Computed properties of Hg6Zn3Cd3Se4Te8 (C2)

This crystal was modelled from Hg3Zn3Se2Te4 (Pmm2; itself made from HgTe by substitution) by replacing 50% of the Zn by Cd in an ordered pattern.

How was it computed?
r2SCAN: meta-GGA DFT (VASP), gave the structure
HSE06: hybrid DFT (VASP), at the r2SCAN geometry
PBEsol: plane-wave DFT (VASP), relaxed for itself

Computing times, on virtual CPUs of a shared AMD EPYC server
Method | k-points | One run
r2SCAN (VASP) | 3×3×3 | 8.9 min on 16 CPUs
PBEsol (VASP) | 3×3×3 | 4.5 min on 8 CPUs
HSE06 (VASP) | 2×2×2 | 14 min on 16 CPUs
One run is the wall time to compute the 24-atom cell from scratch, at fixed geometry with those k-points, plus any analysis of its bands, orbitals and charges, which differs between methods.

Spin-orbit coupling is left out of the properties listed below, though the crystal holds Hg and Te.

What does the calculation predict?
Property | r2SCAN | HSE06 | PBEsol
Band gap (eV) | 0.16 | 0.57 | 0.00
Formation energy (eV/atom) | −0.418 | n/a | −0.306
Volume per atom (Å³) | 31.40 | n/a | 30.67

The r2SCAN gap is so narrow that the bands may be crossed or inverted.

What is known of its stability?
At 0 K, the machine-learned potential PET-MAD-S 1.6 finds no imaginary vibration at the zone centre.

Where are the atoms?
Monoclinic, C2 (No. 5), with a = 8.958 Å, b = 37.486 Å, c = 6.330 Å, β = 134.8°
Cd 2a (0, 0.0021, 0), 2a (0, 0.6756, 0), 2b (0, 0.7472, 1/2)
Zn 2a (0, 0.5008, 0), 2a (0, 0.1773, 0), 2b (0, 0.2471, 1/2)
Se 4c (0.275, 0.7120, 0.026), 4c (0.239, 0.2820, 0.504)
Te 4c (0.242, 0.1349, 0.472), 4c (0.255, 0.3679, 0.011), 4c (0.235, 0.4596, 0.479), 4c (0.241, 0.5433, 0.010)
Hg 2b (0, 0.5869, 1/2), 2b (0, 0.0915, 1/2), 2a (0, 0.3219, 0), 2a (0, 0.8228, 0), 2b (0, 0.9159, 1/2), 2b (0, 0.4112, 1/2)